HfZr2O6 (Cm)

HfZr2O6 was modelled from HfTi2O6 (Cm; itself made from TiO2 by substitution) by replacing Ti by Zr.

How was it computed?
Our DFT code relaxed the cell in r2SCAN, with our DFT code's soft PAW datasets, plane waves to 500 eV, Gaussian smearing of 0.02 eV. That geometry also served for the hybrid HSE06 (our DFT code). A copy was also relaxed with PBEsol (our DFT code).

Computing times, on virtual CPUs of a shared AMD EPYC server
Method | k-points | One run
r2SCAN (our DFT code) | 8×5×8 | 2 min on 1 CPU
PBEsol (our DFT code) | 8×5×8 | 83 s on 1 CPU
r2SCAN+rVV10 (VASP) | 8×5×8 | not given
MVS (VASP) | 8×5×8 | not given
TPSSh (VASP) | 4×3×4 | not given
HSE06 (our DFT code) | 4×3×4 | 72 s on 1 CPU
One run is the wall time to compute the 9-atom cell from scratch, at fixed geometry with those k-points, plus any analysis of its bands, orbitals and charges, which differs between methods.

What does the calculation predict?
Band gap (eV): r2SCAN gives 4.47, HSE06 gives 5.58, PBEsol gives 3.96
Formation energy (eV/atom): r2SCAN gives −3.648, PBEsol gives −3.418
Volume per atom (Å³): r2SCAN gives 13.63, PBEsol gives 13.50
Mean static permittivity: r2SCAN gives 21.7, PBEsol gives 22.6
Bulk modulus (GPa): PBEsol gives 143
Harmonic-mean electron mass (m_e): r2SCAN gives 1.179, PBEsol gives 1.135

In r2SCAN the gap is indirect; the valence edge is mainly O p; the conduction edge is mainly Zr d.

What is known of its stability?
At 0 K, r2SCAN finds no imaginary vibration at the zone centre.

Where are the atoms?
The crystal is monoclinic (Cm). Its primitive cell in extended XYZ format, in Å:
9
Lattice="0 3.254 0 -0.0834 0 4.9848 7.5596 -1.627 0.132" pbc="T T T"
O 6.569 0 3.585
O 4.182 1.627 4.133
O 1.422 0 3.991
O 6.046 1.627 1.119
O 3.317 0 0.983
O 0.894 1.627 1.544
Zr 2.367 1.627 0.051
Zr 7.51 1.627 2.625
Hf 5.114 0 5.062

Hf has 6 O at 2.07 to 2.11 Å; Zr has 6 O at 2.10 to 2.12 Å.